Relaxed structures: ScInN2

In ScInN2, one In atom in 8 was replaced by Ti or Zr. All runs used one cell of 32 atoms, in which the atoms and the lattice relaxed.

Ti substituting for In in ScInN2 (R-3m), 1 in 8, relaxed in PBE (VASP):
{"group": "R3m", "cell": {"a": 6.505, "c": 31.701}, "sites": [["In", "3a", 0, 0, 0.7511], ["In", "9b", 0.0031, 0.5016, 0.7511], ["In", "9b", 0.1684, 0.3368, 0.3329], ["N", "3a", 0, 0, 0.1285], ["N", "3a", 0, 0, 0.3737], ["N", "3a", 0, 0, 0.6223], ["N", "3a", 0, 0, 0.8746], ["N", "9b", 0.0008, 0.5004, 0.1279], ["N", "9b", 0.0033, 0.5016, 0.8761], ["N", "9b", 0.0256, 0.5128, 0.6247], ["N", "9b", 0.1717, 0.3433, 0.7073], ["Sc", "3a", 0, 0, 0.2489], ["Sc", "3a", 0, 0, 0.5003], ["Sc", "9b", 0.0001, 0.5001, 0.501], ["Sc", "9b", 0.0015, 0.5007, 0.2486], ["Ti", "3a", 0, 0, 0.9923]]}

Zr substituting for In in ScInN2 (R-3m), 1 in 8, relaxed in PBE (VASP):
{"group": "R3m", "cell": {"a": 6.525, "c": 31.885}, "sites": [["In", "3a", 0, 0, 0.7512], ["In", "9b", 0.1669, 0.3337, 0.0856], ["In", "9b", 0.1674, 0.3347, 0.332], ["N", "3a", 0, 0, 0.128], ["N", "3a", 0, 0, 0.3741], ["N", "3a", 0, 0, 0.6225], ["N", "3a", 0, 0, 0.8745], ["N", "9b", 0.0002, 0.5001, 0.1278], ["N", "9b", 0.0015, 0.5007, 0.8754], ["N", "9b", 0.0142, 0.5071, 0.6234], ["N", "9b", 0.1696, 0.3392, 0.7078], ["Sc", "3a", 0, 0, 0.2484], ["Sc", "3a", 0, 0, 0.501], ["Sc", "9b", 0.0003, 0.5002, 0.5012], ["Sc", "9b", 0.0016, 0.5008, 0.248], ["Zr", "3a", 0, 0, 0.997]]}
